TiWO5 (Pmn21)

TiWO5 was derived from HfWO5 (Pmn21; itself made from Ta2O5 by substitution) by replacing Hf by Ti.

LDA: plane-wave DFT (VASP), gave the structure
MACE-MPA-0: machine-learned potential, relaxed for itself

Computing times, on virtual CPUs of a shared server
Method | k-points | One run
LDA (VASP) | 9×9×3 | 5.5 min on 2 CPUs
MACE-MPA-0 | n/a | under 1 s on 1 CPU
One run is the wall time to compute the 14-atom cell from scratch, at fixed geometry with those k-points, plus any analysis of its bands, orbitals and charges, which differs between methods.

Spin-orbit coupling is left out of the properties listed below, though the crystal holds W.

Band gap (eV): LDA gives 0.39
Formation energy (eV/atom): LDA gives −2.799
Volume per atom (Å³): LDA gives 12.79, MACE-MPA-0 gives 13.71
Bulk modulus (GPa): MACE-MPA-0 gives 146

In LDA the gap is indirect; the valence edge is mainly O p; the conduction edge is mainly W d. Local-orbital PBE in the program CP2K disagrees on the band gap, giving 1.19 eV.

At 0 K, MACE-MPA-0 finds no imaginary vibration in a supercell of 56 atoms.

The crystal is orthorhombic (Pmn21). Its primitive cell in POSCAR format:
TiWO5
1.0
0 -3.7718 0
0 0 3.8078
-12.4645 0 0
O Ti W
10 2 2
Direct
0.5 0.9902 0.8256
0 0.9975 0.6907
0 0.0098 0.3256
0.5 0.0025 0.1907
0 0.497 0.1492
0.5 0.5253 0.3467
0.5 0.503 0.6492
0.5 0.0144 0.493
0 0.9856 0.993
0 0.4747 0.8467
0.5 0.0531 0.6462
0 0.9469 0.1462
0 0.9431 0.8486
0.5 0.0569 0.3486